RbMgBiBr6 (P312)

This crystal was derived from CsCdBiBr6 (P312) by replacing Cd by Mg, then replacing Cs by Rb.

Our DFT code relaxed the cell in HSE06, with our DFT code's soft PAW datasets, plane waves to 420 eV, Gaussian smearing of 0.02 eV. A copy was also relaxed with r2SCAN (our DFT code) and the machine-learned potential PET-OMat-S.

Computing times, on virtual CPUs of a shared AMD EPYC server
Method | k-points | One run
HSE06 (our DFT code) | 4×4×3 | 70 s on 2 CPUs
r2SCAN (our DFT code) | 4×4×3 | 38 s on 1 CPU
HLE17 (VASP) | 4×4×3 | not given
LAK (VASP) | 4×4×3 | not given
r2SCAN0 (our DFT code) | 2×2×2 | 77 s on 1 CPU
PET-OMat-S | n/a | under 1 s on 1 CPU
One run is the wall time to compute the 9-atom cell from scratch, at fixed geometry with those k-points, plus any analysis of its bands, orbitals and charges, which differs between methods. Semilocal runs correct the energies, forces and stresses of r2SCAN0 (our DFT code) for a coarse k-mesh, and a single run's time leaves them out.

Spin-orbit coupling is left out of the properties listed below, though the crystal holds Bi. The formation energy's elemental references include the Br2 molecule.

The crystal is trigonal (P312). Its primitive cell in extended XYZ format, in Å:
9
Lattice="7.2173 0 0 -3.6087 6.2504 0 0 0 7.6834" pbc="T T T"
Br 2.675 0.117 5.429
Br 5.779 2.258 5.429
Br 2.372 3.875 5.429
Br 4.845 3.875 2.255
Br 4.542 0.117 2.255
Br 1.439 2.258 2.255
Mg 3.609 2.083 3.842
Rb 0 0 0
Bi 0 4.167 3.842

Rb has 6 Br at 3.50 Å; Mg has 6 Br at 2.69 Å; Bi has 6 Br at 2.87 Å.

Property | HSE06 | r2SCAN | PET-OMat-S
Band gap (eV) | 4.33 | 3.89 | n/a
Formation energy (eV/atom) | −1.400 | −1.523 | −1.393
Volume per atom (Å³) | 38.51 | 37.80 | 39.33
Bulk modulus (GPa) | n/a | n/a | 11
Harmonic-mean electron mass (m_e) | n/a | 1.084 | n/a
Shear modulus (GPa) | n/a | n/a | 5

In HSE06 the gap is indirect. HLE17 in the program VASP disagrees on the harmonic-mean electron mass, giving 1.762 m_e. LDA in our DFT code disagrees on the volume per atom, giving 33.83 Å³.

At 0 K, HSE06 finds no imaginary vibration at the zone centre, though PBEsol in the program VASP finds a vibration that is very soft or unstable.